NiGe3Se2Te2 (Cm)

This crystal was modelled from SnGe3Se2Te2 (Cm; itself made from GeTe by substitution) by replacing Sn by Ni.

How was it computed?
The geometry is from PBEsol (our DFT code, 420 eV cutoff) under symmetry constraints. Values from the hybrid HISS (our DFT code) follow a separate relaxation.

Computing times, on virtual CPUs of a shared AMD EPYC server
Method | k-points | One run
PBEsol (our DFT code) | 9×9×5 | 2.5 min on 1 CPU
HISS (our DFT code) | 9×9×5 | 2.7 min on 12 CPUs
HSE06 (VASP) | 5×5×3 | not given
PBEsol+DMFT (w2dynamics) | 10×10×6 | not given
One run is the wall time to compute the 8-atom cell from scratch, at fixed geometry with those k-points, plus any analysis of its bands, orbitals and charges, which differs between methods. DMFT's k-points and times are for primitive cells, which can have fewer atoms, and one run covers its bands and all the iterations of its loop.

The properties listed below are for a state with no moment on Ni. HISS is a doubly range-separated hybrid on PBE, with exact exchange only at middle range. The density of states is a broadened average over interpolated bands, and can be 20% or more from the value at the Fermi level itself.

Where are the atoms?
The crystal is monoclinic, Cm (No. 8), with a = 12.882 Å, b = 3.917 Å, c = 6.813 Å, β = 100.6°. Its sites are Ge 2a (0.9973, 0, 0.014), 2a (0.2409, 0, 0.761), 2a (0.5178, 0, 0.514); Se 2a (0.1346, 0, 0.364), 2a (0.6252, 0, 0.925); Ni 2a (0.7399, 0, 0.258); Te 2a (0.3570, 0, 0.156), 2a (0.8663, 0, 0.613).

What is known of its stability?
At 0 K, PBEsol finds no imaginary vibration at the zone centre.

What does the calculation predict?
Formation energy (eV/atom): PBEsol gives −0.105
Volume per atom (Å³): PBEsol gives 21.12, HISS gives 25.01
Density of states at E_F (states/eV per atom): PBEsol gives 0.51
Highest phonon at Γ (cm⁻¹): PBEsol gives 172

It has no band gap in PBEsol. r2SCAN in our DFT code has no result, as its relaxation didn't settle in 14 steps. The hybrid HSE06 in our DFT code has no result, as its relaxation didn't settle in 14 steps. Dynamical mean-field theory (PBEsol+DMFT in w2dynamics; U = 8.5 eV and J = 0.93 eV on Ni d; a static U of 3 eV on Se p and 2 eV on Te p) describes the paramagnet at 600 K. Such results depend on U and J, and some true Mott insulators stay metals. The paramagnet is a Fermi liquid. It has a mass enhancement of 1.6 and no large unscreened d moment.